Relaxed structures: Ti4TaFe5

Films of Ti4TaFe5 with (110) faces were cut to different thicknesses. Each has the bulk's composition, and bare surfaces. The in-plane lattice was held at the bulk's, and all atoms relaxed.

Ti4TaFe5 (P4/mmm), spin-polarized, relaxed in r2SCAN (doubtful):
{"group": "P4/mmm", "cell": {"a": 2.967, "c": 14.929}, "sites": [["Fe", "1d", 0.5, 0.5, 0.5], ["Fe", "2h", 0.5, 0.5, 0.1038], ["Fe", "2h", 0.5, 0.5, 0.303], ["Ta", "1a", 0, 0, 0], ["Ti", "2g", 0, 0, 0.2042], ["Ti", "2g", 0, 0, 0.4014]]}

The (110) surface of Ti4TaFe5 (P4/mmm), 4.2 Å film, spin-polarized, relaxed in PBEsol:
20
Lattice="14.7307 0 0 0 4.1519 0 0 0 15.076" pbc="T T F"
Ti 5.8 2.076 6.447
Ti 8.93 2.076 6.447
Ta 0 2.076 6.451
Ti 2.925 2.076 6.483
Ti 11.806 2.076 6.483
Fe 1.469 0 6.705
Fe 4.418 0 6.739
Fe 10.312 0 6.739
Fe 13.261 0 6.705
Fe 7.365 0 6.859
Fe 7.365 2.076 8.217
Fe 4.418 2.076 8.337
Fe 10.312 2.076 8.337
Fe 1.469 2.076 8.371
Fe 13.261 2.076 8.371
Ta 0 0 8.625
Ti 2.925 0 8.593
Ti 5.8 0 8.629
Ti 8.93 0 8.629
Ti 11.806 0 8.593

The (110) surface of Ti4TaFe5 (P4/mmm), 4.2 Å film, spin-polarized, relaxed in r2SCAN (doubtful):
20
Lattice="14.9252 0 0 0 4.1915 0 0 0 15.076" pbc="T T F"
Ti 5.953 2.096 6.335
Ti 8.972 2.096 6.335
Ta 0 2.096 6.403
Ti 2.944 2.096 6.359
Ti 11.981 2.096 6.359
Fe 1.488 0 6.679
Fe 13.437 0 6.679
Fe 4.481 0 6.765
Fe 7.463 0 6.784
Fe 10.444 0 6.765
Fe 4.481 2.096 8.311
Fe 7.463 2.096 8.292
Fe 10.444 2.096 8.311
Fe 1.488 2.096 8.397
Fe 13.437 2.096 8.397
Ta 0 0 8.673
Ti 2.944 0 8.717
Ti 5.953 0 8.741
Ti 8.972 0 8.741
Ti 11.981 0 8.717

The (110) surface of Ti4TaFe5 (P4/mmm), 6.2 Å film, spin-polarized, relaxed in PBEsol:
30
Lattice="14.7307 0 0 0 4.1519 0 0 0 17.1519" pbc="T T F"
Ta 0 2.076 6.401
Ti 2.964 2.076 6.466
Ti 5.898 2.076 6.507
Ti 8.833 2.076 6.507
Ti 11.766 2.076 6.466
Fe 1.493 0 6.636
Fe 4.433 0 6.646
Fe 7.365 0 6.644
Fe 10.297 0 6.646
Fe 13.238 0 6.636
Ta 0 0 8.576
Ti 2.978 0 8.576
Ti 5.894 0 8.576
Ti 8.837 0 8.576
Ti 11.753 0 8.576
Fe 1.465 2.076 8.576
Fe 4.408 2.076 8.576
Fe 7.365 2.076 8.576
Fe 10.323 2.076 8.576
Fe 13.265 2.076 8.576
Fe 1.493 0 10.516
Fe 4.433 0 10.506
Fe 7.365 0 10.508
Fe 10.297 0 10.506
Fe 13.238 0 10.516
Ti 5.898 2.076 10.645
Ti 8.833 2.076 10.645
Ti 2.964 2.076 10.686
Ti 11.766 2.076 10.686
Ta 0 2.076 10.75

The (110) surface of Ti4TaFe5 (P4/mmm), 6.2 Å film, spin-polarized, relaxed in r2SCAN (doubtful):
30
Lattice="14.9252 0 0 0 4.1915 0 0 0 17.1519" pbc="T T F"
Ta 0 2.096 6.361
Ti 2.986 2.096 6.371
Ti 5.968 2.096 6.391
Ti 8.957 2.096 6.391
Ti 11.939 2.096 6.371
Fe 1.508 0 6.521
Fe 4.484 0 6.496
Fe 7.463 0 6.501
Fe 10.442 0 6.496
Fe 13.417 0 6.521
Ta 0 0 8.576
Ti 3.014 0 8.576
Ti 5.978 0 8.576
Ti 8.948 0 8.576
Ti 11.912 0 8.576
Fe 1.482 2.096 8.576
Fe 4.481 2.096 8.576
Fe 7.463 2.096 8.576
Fe 10.444 2.096 8.576
Fe 13.443 2.096 8.576
Fe 1.508 0 10.631
Fe 13.417 0 10.631
Fe 4.484 0 10.656
Fe 7.463 0 10.651
Fe 10.442 0 10.656
Ta 0 2.096 10.791
Ti 2.986 2.096 10.781
Ti 5.968 2.096 10.761
Ti 8.957 2.096 10.761
Ti 11.939 2.096 10.781

The (110) surface of Ti4TaFe5 (P4/mmm), 8.3 Å film, spin-polarized, relaxed in PBEsol:
40
Lattice="14.7307 0 0 0 4.1519 0 0 0 19.2279" pbc="T T F"
Ta 0 2.076 6.383
Ti 2.973 2.076 6.456
Ti 5.901 2.076 6.518
Ti 8.83 2.076 6.518
Ti 11.758 2.076 6.456
Fe 1.488 0 6.647
Fe 13.243 0 6.647
Fe 4.431 0 6.695
Fe 7.365 0 6.702
Fe 10.3 0 6.695
Ta 0 0 8.535
Fe 1.482 2.076 8.539
Fe 13.249 2.076 8.539
Ti 2.996 0 8.554
Ti 5.901 0 8.574
Ti 8.83 0 8.574
Ti 11.735 0 8.554
Fe 4.415 2.076 8.566
Fe 7.365 2.076 8.572
Fe 10.316 2.076 8.566
Fe 1.482 0 10.689
Fe 4.415 0 10.662
Fe 7.365 0 10.655
Fe 10.316 0 10.662
Fe 13.249 0 10.689
Ta 0 2.076 10.693
Ti 2.996 2.076 10.674
Ti 5.901 2.076 10.654
Ti 8.83 2.076 10.654
Ti 11.735 2.076 10.674
Fe 4.431 2.076 12.533
Fe 7.365 2.076 12.526
Fe 10.3 2.076 12.533
Fe 1.488 2.076 12.581
Fe 13.243 2.076 12.581
Ti 5.901 0 12.71
Ti 8.83 0 12.71
Ta 0 0 12.845
Ti 2.973 0 12.772
Ti 11.758 0 12.772

The (110) surface of Ti4TaFe5 (P4/mmm), 8.3 Å film, spin-polarized, relaxed in r2SCAN (doubtful):
40
Lattice="14.9252 0 0 0 4.1915 0 0 0 19.2279" pbc="T T F"
Ta 0 2.096 6.337
Ti 2.984 2.096 6.349
Ti 11.942 2.096 6.349
Ti 5.966 2.096 6.37
Ti 8.959 2.096 6.37
Fe 1.509 0 6.491
Fe 4.481 0 6.472
Fe 7.463 0 6.489
Fe 10.445 0 6.472
Fe 13.416 0 6.491
Ta 0 0 8.525
Ti 3.021 0 8.54
Ti 11.905 0 8.54
Fe 1.496 2.096 8.503
Fe 4.484 2.096 8.512
Fe 7.463 2.096 8.517
Fe 10.442 2.096 8.512
Fe 13.429 2.096 8.503
Ti 5.979 0 8.552
Ti 8.947 0 8.552
Fe 1.496 0 10.725
Fe 4.484 0 10.716
Fe 7.463 0 10.711
Fe 10.442 0 10.716
Fe 13.429 0 10.725
Ta 0 2.096 10.703
Ti 3.021 2.096 10.688
Ti 5.979 2.096 10.676
Ti 8.947 2.096 10.676
Ti 11.905 2.096 10.688
Fe 1.509 2.096 12.736
Fe 7.463 2.096 12.739
Fe 13.416 2.096 12.736
Fe 4.481 2.096 12.756
Fe 10.445 2.096 12.756
Ta 0 0 12.891
Ti 2.984 0 12.879
Ti 5.966 0 12.857
Ti 8.959 0 12.857
Ti 11.942 0 12.879
